Relaxed structures: Ag5Sn

In Ag5Sn, a fraction x of the Ag atoms was replaced by Au. Every composition used one cell of 6 atoms with 5 of these sites, and the atoms and the lattice relaxed.

Ag5Sn (C2/m), relaxed in PBEsol (VASP):
{"group": "C2/m", "cell": {"a": 5.064, "b": 8.757, "c": 5.051, "beta": 109.5}, "sites": [["Ag", "2a", 0, 0, 0], ["Ag", "4g", 0, 0.3312, 0], ["Ag", "4h", 0, 0.1662, 0.5], ["Sn", "2d", 0, 0.5, 0.5]]}

Ag5Sn (C2/m), relaxed in WC (Quantum ESPRESSO):
{"group": "C2/m", "cell": {"a": 5.067, "b": 8.774, "c": 5.057, "beta": 109.46}, "sites": [["Ag", "2a", 0, 0, 0], ["Ag", "4g", 0, 0.3312, 0], ["Ag", "4h", 0, 0.1662, 0.5], ["Sn", "2d", 0, 0.5, 0.5]]}

Ag5Sn (C2/m), relaxed in TPSS (VASP):
{"group": "C2/m", "cell": {"a": 5.104, "b": 8.823, "c": 5.097, "beta": 109.53}, "sites": [["Ag", "2a", 0, 0, 0], ["Ag", "4g", 0, 0.3314, 0], ["Ag", "4h", 0, 0.1663, 0.5], ["Sn", "2d", 0, 0.5, 0.5]]}

Ag4AuSn (C2/m), relaxed in PBEsol (VASP):
{"group": "C2/m", "cell": {"a": 5.104, "b": 8.7, "c": 5.102, "beta": 110.91}, "sites": [["Ag", "4g", 0, 0.3307, 0], ["Ag", "4h", 0, 0.1668, 0.5], ["Au", "2a", 0, 0, 0], ["Sn", "2d", 0, 0.5, 0.5]]}

Ag4AuSn (C2/m), relaxed in WC (SIESTA):
{"group": "C2/m", "cell": {"a": 5.138, "b": 8.78, "c": 5.141, "beta": 110.76}, "sites": [["Ag", "4g", 0, 0.3294, 0], ["Ag", "4h", 0, 0.1667, 0.5], ["Au", "2a", 0, 0, 0], ["Sn", "2d", 0, 0.5, 0.5]]}

Ag2Au3Sn (C2), relaxed in PBEsol (VASP):
{"group": "C2", "cell": {"a": 5.101, "b": 8.729, "c": 5.109, "beta": 110.6}, "sites": [["Ag", "2a", 0, 0.6724, 0], ["Ag", "2b", 0, 0.1632, 0.5], ["Au", "2a", 0, 0.004, 0], ["Au", "2a", 0, 0.3339, 0], ["Au", "2b", 0, 0.8303, 0.5], ["Sn", "2b", 0, 0.4963, 0.5]]}

Ag2Au3Sn (C2), relaxed in WC (Quantum ESPRESSO):
{"group": "C2", "cell": {"a": 5.109, "b": 8.749, "c": 5.118, "beta": 110.57}, "sites": [["Ag", "2a", 0, 0.6724, 0], ["Ag", "2b", 0, 0.1632, 0.5], ["Au", "2a", 0, 0.004, 0], ["Au", "2a", 0, 0.3337, 0], ["Au", "2b", 0, 0.8302, 0.5], ["Sn", "2b", 0, 0.4964, 0.5]]}

Ag2Au3Sn (C2), relaxed in TPSS (VASP):
{"group": "C2", "cell": {"a": 5.14, "b": 8.802, "c": 5.15, "beta": 110.55}, "sites": [["Ag", "2a", 0, 0.672, 0], ["Ag", "2b", 0, 0.1635, 0.5], ["Au", "2a", 0, 0.0038, 0], ["Au", "2a", 0, 0.3341, 0], ["Au", "2b", 0, 0.8302, 0.5], ["Sn", "2b", 0, 0.4963, 0.5]]}

AgAu4Sn (C2/m), relaxed in PBEsol (VASP):
{"group": "C2/m", "cell": {"a": 5.041, "b": 8.827, "c": 5.033, "beta": 107.32}, "sites": [["Ag", "2a", 0, 0, 0], ["Au", "4g", 0, 0.3318, 0], ["Au", "4h", 0, 0.1644, 0.5], ["Sn", "2d", 0, 0.5, 0.5]]}

AgAu4Sn (C2/m), relaxed in WC (SIESTA):
{"group": "C2/m", "cell": {"a": 5.07, "b": 8.934, "c": 5.069, "beta": 106.86}, "sites": [["Ag", "2a", 0, 0, 0], ["Au", "4g", 0, 0.3304, 0], ["Au", "4h", 0, 0.1645, 0.5], ["Sn", "2d", 0, 0.5, 0.5]]}

Au5Sn (C2/m), relaxed in r2SCAN (VASP):
{"group": "C2/m", "cell": {"a": 5.132, "b": 8.852, "c": 5.137, "beta": 108.38}, "sites": [["Au", "2a", 0, 0, 0], ["Au", "4g", 0, 0.3318, 0], ["Au", "4h", 0, 0.1655, 0.5], ["Sn", "2d", 0, 0.5, 0.5]]}

Au5Sn (C2/m), relaxed in PBEsol (VASP):
{"group": "C2/m", "cell": {"a": 5.076, "b": 8.772, "c": 5.087, "beta": 108.65}, "sites": [["Au", "2a", 0, 0, 0], ["Au", "4g", 0, 0.3311, 0], ["Au", "4h", 0, 0.1654, 0.5], ["Sn", "2d", 0, 0.5, 0.5]]}

Au5Sn (C2/m), relaxed in TPSS (VASP):
{"group": "C2/m", "cell": {"a": 5.116, "b": 8.851, "c": 5.126, "beta": 108.7}, "sites": [["Au", "2a", 0, 0, 0], ["Au", "4g", 0, 0.3315, 0], ["Au", "4h", 0, 0.1655, 0.5], ["Sn", "2d", 0, 0.5, 0.5]]}

Au5Sn (C2/m), relaxed in WC (SIESTA):
{"group": "C2/m", "cell": {"a": 5.118, "b": 8.871, "c": 5.128, "beta": 108.62}, "sites": [["Au", "2a", 0, 0, 0], ["Au", "4g", 0, 0.3299, 0], ["Au", "4h", 0, 0.1655, 0.5], ["Sn", "2d", 0, 0.5, 0.5]]}
